Relaxed structures: La2IrAg

Films of La2IrAg were cut with (10-10) or (11-20) faces. Each has the bulk's composition, and bare surfaces. Indices refer to the conventional cell of the ordered crystal (R-3m). The in-plane lattice was held at the bulk's, and all atoms relaxed.

La2IrAg (R-3m), relaxed in PBEsol:
{"group": "R-3m", "cell": {"a": 4.192, "c": 21.829}, "sites": [["Ag", "3b", 0, 0, 0.5], ["Ir", "3a", 0, 0, 0], ["La", "6c", 0, 0, 0.2633]]}

La2IrAg (R-3m), relaxed in r2SCAN+SOC:
{"group": "R-3m", "cell": {"a": 4.252, "c": 22.214}, "sites": [["Ag", "3b", 0, 0, 0.5], ["Ir", "3a", 0, 0, 0], ["La", "6c", 0, 0, 0.2644]]}

The (10-10) surface of La2IrAg (R-3m), 12.1 Å film, relaxed in r2SCAN:
40
Lattice="4.2502 0 0 0 22.2127 0 0 0 23.8902" pbc="T T F"
La 2.125 15.023 6.258
Ag 2.125 18.173 6.735
La 2.125 2.333 6.768
Ir 2.125 6.063 7.326
Ir 0 16.182 7.555
Ag 0 4.339 7.75
La 0 7.818 7.703
Ag 2.125 11.405 7.873
La 0 20.648 7.944
Ir 2.125 0.272 8.662
La 0 13.59 9.226
La 2.125 16.868 9.505
La 0 1.848 9.879
La 2.125 5.812 10.038
La 2.125 9.547 10.742
Ir 0 7.659 10.804
Ir 2.125 14.28 11.133
Ag 0 18.855 11.054
La 2.125 21.351 11.406
Ag 0 11.967 11.871
Ag 2.125 2.842 12.019
La 0 15.67 12.484
Ir 0 0.528 12.757
Ag 2.125 18.166 12.836
La 0 5.261 13.149
Ir 2.125 7.15 13.086
La 0 8.997 13.852
La 2.125 12.961 14.011
La 0 20.153 14.385
La 2.125 1.218 14.665
Ir 0 14.536 15.228
La 2.125 16.373 15.946
Ag 0 3.404 16.018
Ag 2.125 10.47 16.141
La 2.125 6.99 16.187
Ir 2.125 20.84 16.335
Ir 0 8.746 16.565
La 0 12.476 17.122
Ag 0 18.848 17.155
La 0 21.998 17.632

The (10-10) surface of La2IrAg (R-3m), 12.1 Å film, relaxed in PBEsol:
40
Lattice="4.1917 0 0 0 21.8289 0 0 0 23.8902" pbc="T T F"
La 2.096 14.746 6.342
La 2.096 2.368 6.843
Ag 2.096 17.845 6.856
Ir 2.096 6.011 7.41
Ir 0 15.922 7.645
Ag 0 4.318 7.838
La 0 7.776 7.828
Ag 2.096 11.168 7.928
La 0 20.253 8.035
Ir 2.096 0.279 8.7
La 0 13.324 9.226
La 2.096 16.554 9.593
La 0 1.864 9.889
La 2.096 5.708 10.094
La 2.096 9.477 10.765
Ir 0 7.561 10.869
Ag 0 18.552 11.057
Ir 2.096 13.932 11.153
La 2.096 21.009 11.407
Ag 0 11.817 11.87
Ag 2.096 2.736 12.02
La 0 15.372 12.483
Ir 0 0.621 12.737
Ag 2.096 17.83 12.834
Ir 2.096 6.991 13.021
La 0 5.075 13.125
La 0 8.844 13.796
La 2.096 12.689 14.001
La 0 19.827 14.298
La 2.096 1.229 14.664
Ir 0 14.274 15.19
La 2.096 16.128 15.856
Ag 0 3.384 15.962
La 2.096 6.777 16.063
Ag 2.096 10.234 16.052
Ir 2.096 20.459 16.245
Ir 0 8.541 16.48
La 0 12.185 17.048
Ag 0 18.537 17.034
La 0 21.635 17.548

The (11-20) surface of La2IrAg (R-3m), 12.6 Å film, relaxed in r2SCAN:
24
Lattice="7.8002 0.0083 0 -2.3233 6.9853 0 0 0 23.4791" pbc="T T F"
Ag 3.9 0.004 6.229
Ir -1.162 3.493 6.527
La 1.035 1.796 6.702
La 4.442 5.198 6.702
La 5.494 1.832 8.433
La -0.017 5.162 8.433
Ir 0 0 8.516
Ag 2.738 3.497 8.766
Ag 3.9 0.004 10.636
Ir -1.162 3.493 10.639
La 1.051 1.606 10.782
La 4.426 5.388 10.782
La 5.587 1.895 12.697
La -0.11 5.098 12.697
Ir 0 0 12.84
Ag 2.738 3.497 12.843
Ag 3.9 0.004 14.713
La 1.145 1.669 15.046
Ir -1.162 3.493 14.964
La 4.332 5.324 15.046
La 5.604 1.705 16.777
La -0.127 5.288 16.777
Ir 0 0 16.952
Ag 2.738 3.497 17.25

The (11-20) surface of La2IrAg (R-3m), 12.6 Å film, relaxed in PBEsol:
24
Lattice="7.6682 0 0 -2.2913 6.8892 0 0 0 23.4791" pbc="T T F"
Ag 3.834 0 6.325
Ir -1.146 3.445 6.578
La 1.035 1.768 6.761
La 4.342 5.121 6.761
La 5.386 1.799 8.482
La -0.009 5.09 8.482
Ir 0 0 8.58
Ag 2.688 3.445 8.804
Ag 3.834 0 10.634
Ir -1.146 3.445 10.641
La 1.052 1.596 10.796
La 4.325 5.293 10.796
La 5.471 1.849 12.683
La -0.094 5.041 12.683
Ir 0 0 12.838
Ag 2.688 3.445 12.845
Ag 3.834 0 14.675
Ir -1.146 3.445 14.899
La 1.137 1.646 14.997
La 4.24 5.243 14.997
La 5.488 1.677 16.718
La -0.111 5.212 16.718
Ir 0 0 16.901
Ag 2.688 3.445 17.154

The (11-20) surface of La2IrAg (R-3m), 12.6 Å film, relaxed in r2SCAN+SOC:
24
Lattice="7.8011 0.0074 0 -2.3244 6.9886 0 0 0 23.4791" pbc="T T F"
Ag 3.901 0.004 6.227
Ir -1.162 3.494 6.513
La 1.035 1.802 6.708
La 4.441 5.194 6.708
La 5.499 1.828 8.427
La -0.022 5.168 8.427
Ir 0 0 8.518
Ag 2.738 3.498 8.788
Ag 3.901 0.004 10.63
Ir -1.162 3.494 10.63
La 1.049 1.601 10.79
La 4.428 5.395 10.79
La 5.59 1.901 12.689
La -0.113 5.095 12.689
Ir 0 0 12.849
Ag 2.738 3.498 12.849
Ag 3.901 0.004 14.691
Ir -1.162 3.494 14.962
La 1.14 1.674 15.052
La 4.337 5.322 15.052
La 5.603 1.699 16.771
La -0.127 5.297 16.771
Ir 0 0 16.966
Ag 2.738 3.498 17.252
